Computed properties of Sn3GeS4Se4 (P222)

Sn3GeS4Se4 was built from SiSSe (Ima2) by replacing Si by Sn, then rearranging the S and Se atoms into a pattern of space group Pccm, then replacing 25% of the Sn by Ge in an ordered pattern.

r2SCAN+D3(BJ): meta-GGA DFT (our DFT code), gave the structure
HSE06+D3(BJ): hybrid DFT (VASP), at the r2SCAN+D3(BJ) geometry

Computing times, on virtual CPUs of a shared AMD EPYC server
Method | k-points | One run
r2SCAN+D3(BJ) (our DFT code) | 4×4×3 | 2.1 min on 1 CPU
r2SCAN+D3(BJ) (VASP) | 4×4×3 | not given
mBJ (VASP) | 4×4×3 | not given
MN15-L (VASP) | 4×4×3 | not given
HSE06+D3(BJ) (VASP) | 2×2×2 | not given
r2SCAN50 (our DFT code) | 2×2×2 | 2.3 min on 1 CPU
One run is the wall time to compute the 12-atom cell from scratch, at fixed geometry with those k-points, plus any analysis of its bands, orbitals and charges, which differs between methods.

The formation energy's elemental references include the S8 molecule.

Property | Method and value
Band gap (eV) | r2SCAN+D3(BJ) gives 1.74, HSE06+D3(BJ) gives 2.45
Formation energy (eV/atom) | r2SCAN+D3(BJ) gives −0.369
Volume per atom (Å³) | r2SCAN+D3(BJ) gives 30.25
Harmonic-mean electron mass (m_e) | r2SCAN+D3(BJ) gives 0.549

In r2SCAN+D3(BJ) the gap is indirect; the valence edge is mainly Se p; the conduction edge is mainly Se p and Sn s. r2SCAN50 typically makes a semiconductor's gap 2.2 eV too wide. The hybrid r2SCAN50 in our DFT code disagrees on the band gap, giving 4.94 eV. Local-orbital LDA in the program SIESTA disagrees on the volume per atom, giving 26.89 Å³.

At 0 K, rVV10 in our DFT code finds a vibration that is very soft or unstable. Its r2SCAN+D3(BJ) energy of mixing from SnSSe and GeSSe in the Pccm structure is +7 meV/atom.

The crystal is orthorhombic (P222). Its primitive cell in fractional coordinates:
a, b, c = 6.249, 6.428, 9.039 Å; α, β, γ = 90°, 90°, 90°
Ge 0.9972 0 0
Sn 0.4972 0.5 0.5
Sn 0.9972 0.5 0
Sn 0.4972 0 0.5
S 0.2811 0.7497 0.3669
S 0.2811 0.2503 0.6331
S 0.7133 0.2503 0.3669
S 0.7133 0.7497 0.6331
Se 0.7735 0.23 0.8646
Se 0.7735 0.77 0.1354
Se 0.2209 0.77 0.8646
Se 0.2209 0.23 0.1354